Relaxed structures: HfSnSi2O8

In HfSnSi2O8, one Si atom in 6 (site 1 of 2) was replaced by B, Al or Ga. All runs used one cell of 36 atoms, in which the atoms and the lattice relaxed.

B substituting for Si (site 1 of 2) in HfSnSi2O8 (I-4m2), 1 in 6, spin-polarized, relaxed in PBEsol (VASP):
{"group": "I-4m2", "cell": {"a": 6.541, "c": 17.806}, "sites": [["B", "2b", 0, 0, 0.5], ["Hf", "2a", 0, 0, 0], ["Hf", "4e", 0, 0, 0.3374], ["O", "8i", 0, 0.1712, 0.5555], ["O", "8i", 0, 0.1838, 0.8948], ["O", "8i", 0, 0.1844, 0.2292], ["O", "8i", 0, 0.3127, 0.0225], ["O", "8i", 0, 0.3133, 0.3573], ["O", "8i", 0, 0.3139, 0.6879], ["Si", "2d", 0, 0.5, 0.75], ["Si", "4e", 0, 0, 0.1676], ["Si", "4f", 0, 0.5, 0.0825], ["Sn", "2c", 0, 0.5, 0.25], ["Sn", "4f", 0, 0.5, 0.5813]]}

Al substituting for Si (site 1 of 2) in HfSnSi2O8 (I-4m2), 1 in 6, spin-polarized, relaxed in PBEsol (VASP):
{"group": "I-4m2", "cell": {"a": 6.537, "c": 18.252}, "sites": [["Al", "2b", 0, 0, 0.5], ["Hf", "2a", 0, 0, 0], ["Hf", "4e", 0, 0, 0.3339], ["O", "8i", 0, 0.1831, 0.8944], ["O", "8i", 0, 0.1845, 0.2282], ["O", "8i", 0, 0.1915, 0.5666], ["O", "8i", 0, 0.3115, 0.6921], ["O", "8i", 0, 0.3121, 0.0238], ["O", "8i", 0, 0.3143, 0.3567], ["Si", "2d", 0, 0.5, 0.75], ["Si", "4e", 0, 0, 0.167], ["Si", "4f", 0, 0.5, 0.0829], ["Sn", "2c", 0, 0.5, 0.25], ["Sn", "4f", 0, 0.5, 0.5853]]}

Ga substituting for Si (site 1 of 2) in HfSnSi2O8 (I-4m2), 1 in 6, relaxed in PBEsol (VASP):
{"group": "I-4m2", "cell": {"a": 6.541, "c": 18.361}, "sites": [["Ga", "2b", 0, 0, 0.5], ["Hf", "2a", 0, 0, 0], ["Hf", "4e", 0, 0, 0.3321], ["O", "8i", 0, 0.183, 0.8945], ["O", "8i", 0, 0.1843, 0.2279], ["O", "8i", 0, 0.1931, 0.5705], ["O", "8i", 0, 0.3112, 0.693], ["O", "8i", 0, 0.3126, 0.0238], ["O", "8i", 0, 0.3147, 0.3564], ["Si", "2d", 0, 0.5, 0.75], ["Si", "4e", 0, 0, 0.1667], ["Si", "4f", 0, 0.5, 0.0831], ["Sn", "2c", 0, 0.5, 0.25], ["Sn", "4f", 0, 0.5, 0.5855]]}
